Computed properties of Pd3WS3Se2 (Cm)

Pd3WS3Se2 was modelled from Pt3TeS3Se2 (Cm; itself made from PtSSe by substitution) by replacing Pt by Pd, then replacing Te by W.

Our DFT code relaxed the cell in r2SCAN, with our DFT code's soft PAW datasets, plane waves to 500 eV, Gaussian smearing of 0.1 eV. A copy was also relaxed with the hybrid HSE06 (our DFT code) and PBEsol (our DFT code).

Computing times, on virtual CPUs of a shared AMD EPYC server
Method | k-points | One run
r2SCAN (our DFT code) | 9×9×4 | 3.1 min on 1 CPU
PBEsol (our DFT code) | 9×9×4 | 2.2 min on 1 CPU
r2SCAN+D3(BJ)+SOC (our DFT code) | 9×9×4 | 3.3 min on 2 CPUs
OFR2 (VASP) | 9×9×4 | not given
HSE06 (our DFT code) | 9×9×4 | 1.7 min on 8 CPUs
PBEsol+DMFT (w2dynamics) | 12×12×4 | not given
One run is the wall time to compute the 9-atom cell from scratch, at fixed geometry with those k-points, plus any analysis of its bands, orbitals and charges, which differs between methods. DMFT's k-points and times are for primitive cells, which can have fewer atoms, and one run covers its bands and all the iterations of its loop.

An atom moved by 1.3 Å as the cell relaxed, so its bonds may not be those that it was built with. The cell's proportions changed by 28% as it relaxed. A machine-learned potential finds that this structure, once disturbed, distorts and gains at least 98 meV per atom. The formation energy's elemental references include the S8 molecule. HSE06 tends to make a metal's bands too wide and its moments too large, so a GGA is often nearer to measurement. The density of states is a broadened average over interpolated bands, and can be 20% or more from the value at the Fermi level itself. A review of the runs doubts the density of states, as the average over energy may be far from the value at the Fermi level itself, and can even change the other way.

The crystal is monoclinic (Cm). Its primitive cell in POSCAR format:
Pd3WS3Se2
1.0
5.9609 -1.6295 0.252
5.9609 1.6295 0.252
-1.0858 0 8.8439
S Se W Pd
3 2 1 3
Direct
0.3161 0.3161 0.1071
0.7132 0.7132 0.6868
0.0723 0.0723 0.2837
0.1017 0.1017 0.867
0.4292 0.4292 0.5577
0.7115 0.7115 0.23
0.9098 0.9098 0.7639
0.2283 0.2283 0.4729
0.5178 0.5178 0.0309

Method | Formation energy (eV/atom) | Volume per atom (Å³) | Density of states at E_F (states/eV per atom) | Highest phonon at Γ (cm⁻¹)
r2SCAN | −0.124 | 19.19 | 0.41 | 390
HSE06 | −0.094 | 18.86 | 0.26 | n/a
PBEsol | −0.138 | 18.20 | 0.44 | 397

It has no band gap in r2SCAN, and the states at the Fermi level are mainly Se p, W d and Pd d. It has none in HSE06 either. The machine-learned potential MACE-MPA-0 has no result, as it relaxes the crystal to another structure. Dynamical mean-field theory (PBEsol+DMFT in w2dynamics; U = 5.1 eV and J = 0.7 eV on Pd d; a static U of 3 eV on S p and 3 eV on Se p) describes the paramagnet at 600 K. Such results depend on U and J, and some true Mott insulators stay metals. The paramagnet is a Fermi liquid. It has a mass enhancement of 1.0 and no large unscreened d moment.

At 0 K, r2SCAN finds no imaginary vibration at the zone centre, though PBEsol finds almost no stiffness against one strain.